Relaxed structures: MnS

Hydrostatic pressure was applied to MnS. The atoms and the lattice relaxed at each pressure.

MnS (P63/mmc), at 3 GPa, spin-polarized, relaxed in PBE (VASP):
{"group": "P6_3/mmc", "cell": {"a": 3.461, "c": 5.859}, "sites": [["Mn", "2a", 0, 0, 0], ["S", "2c", "1/3", "2/3", 0.25]]}

MnS (P63/mmc), at 6 GPa, spin-polarized, relaxed in PBE (VASP):
{"group": "P6_3/mmc", "cell": {"a": 3.36, "c": 5.772}, "sites": [["Mn", "2a", 0, 0, 0], ["S", "2c", "1/3", "2/3", 0.25]]}

MnS (P63/mmc), at 9 GPa, spin-polarized, relaxed in PBE (VASP):
{"group": "P6_3/mmc", "cell": {"a": 3.271, "c": 5.665}, "sites": [["Mn", "2a", 0, 0, 0], ["S", "2c", "1/3", "2/3", 0.25]]}
